Sc2CoNiZn2 (Pmna)

Sc2CoNiZn2 was built from ScCoZn (Imma) by making a 1 + 1 superlattice of Co and Ni (001) planes (on the ordered crystal's own axes), then rearranging the Ni and Co atoms into a pattern of space group Pmna.

Structure relaxed by r2SCAN in the program VASP. Relaxed separately: PBEsol (VASP) and the machine-learned potential PET-OMat-S.

Computing times, on virtual CPUs of a shared Intel Xeon server
Method | k-points | One run
r2SCAN (VASP) | 6×6×4 | 4.5 min on 8 CPUs
PBEsol (VASP) | 6×6×4 | 1.7 min on 4 CPUs
TPSS (VASP) | 6×6×4 | 5.2 min on 6 CPUs
PET-OMat-S | n/a | under 1 s on 1 CPU
One run is the wall time to compute the 12-atom cell from scratch, at fixed geometry with those k-points, plus any analysis of its bands, orbitals and charges, which differs between methods.

The properties listed below are for a state with no moment on Co or Ni. Optical values are for the mean permittivity over polarisations, from direct transitions, broadened by 0.1 eV or more, and lack excitons, local fields and phonons. They have a k-mesh of their own (8×8×6), which can leave them a few per cent off. Free electrons have Gaussian fillings of 0.2 eV here, and an assumed damping of 0.1 eV. In tests on known metals, the reflectance of orange or red light was typically 5 points off, but up to 30 in coloured ones such as copper and gold. In tests on known crystals, the index and extinction at 193 nm were typically 0.1 off, and at times 0.6.

data_Sc2CoNiZn2
_symmetry_space_group_name_H-M 'Pmna'
_symmetry_Int_Tables_number 53
_cell_length_a 5.005
_cell_length_b 5.143
_cell_length_c 6.876
_cell_angle_alpha 90
_cell_angle_beta 90
_cell_angle_gamma 90
loop_
_atom_site_label
_atom_site_fract_x
_atom_site_fract_y
_atom_site_fract_z
Sc1 0 0.2563 0.3661
Ni1 0 0 0
Co1 0 0.5 0
Zn1 0.25 0.2484 0.75

At 0 K, PET-OMat-S finds no imaginary vibration in a supercell of 48 atoms. In r2SCAN another ordering, of space group C2/m, lies 6 meV/atom lower.

Property | r2SCAN | PBEsol | PET-OMat-S
Formation energy (eV/atom) | −0.341 | −0.387 | −0.367
Volume per atom (Å³) | 14.75 | 14.44 | 15.12
Reflectance at 589 nm (%) | 57.0 | 59.0 | n/a
Refractive index at 589 nm | 2.88 | 2.90 | n/a
Extinction coefficient at 193 nm | 1.73 | 1.73 | n/a
Bulk modulus (GPa) | n/a | n/a | 111

It has no band gap in r2SCAN.